BaSr2MgO (P4/mmm)

This crystal was modelled from Ba3MgO (Pm-3m) by replacing 66.7% of the Ba by Sr in an ordered pattern.

r2SCAN: meta-GGA DFT (our DFT code), gave the structure
HSE06: hybrid DFT (our DFT code), relaxed for itself
PBEsol: plane-wave DFT (our DFT code), relaxed for itself
SevenNet-0: machine-learned potential, relaxed for itself

Computing times, on virtual CPUs of a shared AMD EPYC server
Method | k-points | One run
r2SCAN (our DFT code) | 7×7×7 | 38 s on 1 CPU
r2SCAN (VASP) | 7×7×7 | not given
PBEsol (our DFT code) | 7×7×7 | 21 s on 1 CPU
LAK (VASP) | 7×7×7 | not given
HSE06 (our DFT code) | 6×6×6 | 43 s on 4 CPUs
SevenNet-0 | n/a | under 1 s on 1 CPU
One run is the wall time to compute the 5-atom cell from scratch, at fixed geometry with those k-points, plus any analysis of its bands, orbitals and charges, which differs between methods.

HSE06 tends to make a metal's bands too wide and its moments too large, so a GGA is often nearer to measurement. The density of states is a broadened average over interpolated bands, and can be 20% or more from the value at the Fermi level itself.

The crystal is tetragonal (P4/mmm). Its primitive cell in extended XYZ format, in Å:
5
Lattice="-5.1947 0 0 0 -5.1947 0 0 0 5.8507" pbc="T T T"
O -2.597 -2.597 2.925
Mg 0 0 0
Sr 0 -2.597 2.925
Sr -2.597 0 2.925
Ba -2.597 -2.597 0

Property | r2SCAN | HSE06 | PBEsol | SevenNet-0
Formation energy (eV/atom) | −1.140 | −1.035 | −1.084 | −1.110
Volume per atom (Å³) | 31.58 | 31.81 | 30.31 | 31.60
Bulk modulus (GPa) | n/a | 30 | 32 | 32
Density of states within 0.4 eV of E_F (states/eV per atom) | 0.64 | 0.53 | 0.69 | n/a
Shear modulus (GPa) | n/a | 20 | 20 | 14
Debye temperature from elasticity (K) | n/a | 243 | 242 | 204

It has no band gap in r2SCAN. It has none in HSE06 either.

At 0 K, r2SCAN finds no imaginary vibration at the zone centre, though PBEsol finds a vibration that is very soft or unstable.